Relaxed structures: In4GaAs5

Shear strain was applied to In4GaAs5 between [010] and [100]. The strain is the decrease of the right angle between them, in hundredths of a radian. Indices refer to the conventional cell of the ordered crystal (Imm2). On the cubic axes of the simpler crystal in which Ga and In aren't told apart, [010] is of the type <110> and [100] is of the type <110>. Only the atoms relaxed in the strained cells.

In4GaAs5 (Imm2), +0.75% shear strain between [010] and [100], relaxed in r2SCAN (VASP):
{"group": "C2", "cell": {"a": 21.688, "b": 6.02, "c": 4.256, "beta": 100.89}, "sites": [["As", "2b", 0, 0.2206, 0.5], ["As", "4c", 0.094, 0.7578, 0.0937], ["As", "4c", 0.1998, 0.2579, 0.6997], ["Ga", "2a", 0, 0.9962, 0], ["In", "4c", 0.0964, 0.4988, 0.5961], ["In", "4c", 0.1973, 0.0021, 0.1973]]}

In4GaAs5 (Imm2), +0.75% shear strain between [010] and [100], relaxed in PBEsol (GPAW):
{"group": "C2", "cell": {"a": 21.61, "b": 5.996, "c": 4.243, "beta": 100.89}, "sites": [["As", "2b", 0, 0.223, 0.5], ["As", "4c", 0.0945, 0.7569, 0.0942], ["As", "4c", 0.1999, 0.2573, 0.6997], ["Ga", "2a", 0, 0.9972, 0], ["In", "4c", 0.0966, 0.4989, 0.5963], ["In", "4c", 0.1975, 0.0018, 0.1974]]}

In4GaAs5 (Imm2), +1.5% shear strain between [010] and [100], relaxed in r2SCAN (VASP):
{"group": "C2", "cell": {"a": 21.657, "b": 6.02, "c": 4.256, "beta": 100.47}, "sites": [["As", "2b", 0, 0.2206, 0.5], ["As", "4c", 0.094, 0.7578, 0.0934], ["As", "4c", 0.1998, 0.2579, 0.6996], ["Ga", "2a", 0, 0.9962, 0], ["In", "4c", 0.0964, 0.4988, 0.5958], ["In", "4c", 0.1973, 0.0021, 0.1973]]}

In4GaAs5 (Imm2), +1.5% shear strain between [010] and [100], relaxed in PBEsol (GPAW):
{"group": "C2", "cell": {"a": 21.579, "b": 5.996, "c": 4.243, "beta": 100.48}, "sites": [["As", "2b", 0, 0.2229, 0.5], ["As", "4c", 0.0945, 0.7569, 0.0939], ["As", "4c", 0.1999, 0.2573, 0.6996], ["Ga", "2a", 0, 0.9972, 0], ["In", "4c", 0.0966, 0.4989, 0.596], ["In", "4c", 0.1975, 0.0018, 0.1974]]}

In4GaAs5 (Imm2), +2.25% shear strain between [010] and [100], relaxed in r2SCAN (VASP):
{"group": "C2", "cell": {"a": 21.626, "b": 6.02, "c": 4.257, "beta": 100.06}, "sites": [["As", "2b", 0, 0.2206, 0.5], ["As", "4c", 0.094, 0.7579, 0.0931], ["As", "4c", 0.1998, 0.2579, 0.6995], ["Ga", "2a", 0, 0.9962, 0], ["In", "4c", 0.0964, 0.4988, 0.5955], ["In", "4c", 0.1973, 0.002, 0.1972]]}

In4GaAs5 (Imm2), +2.25% shear strain between [010] and [100], relaxed in PBEsol (GPAW):
{"group": "C2", "cell": {"a": 21.548, "b": 5.996, "c": 4.243, "beta": 100.06}, "sites": [["As", "2b", 0, 0.2229, 0.5], ["As", "4c", 0.0945, 0.7569, 0.0937], ["As", "4c", 0.1999, 0.2573, 0.6995], ["Ga", "2a", 0, 0.9972, 0], ["In", "4c", 0.0966, 0.4989, 0.5957], ["In", "4c", 0.1975, 0.0018, 0.1974]]}
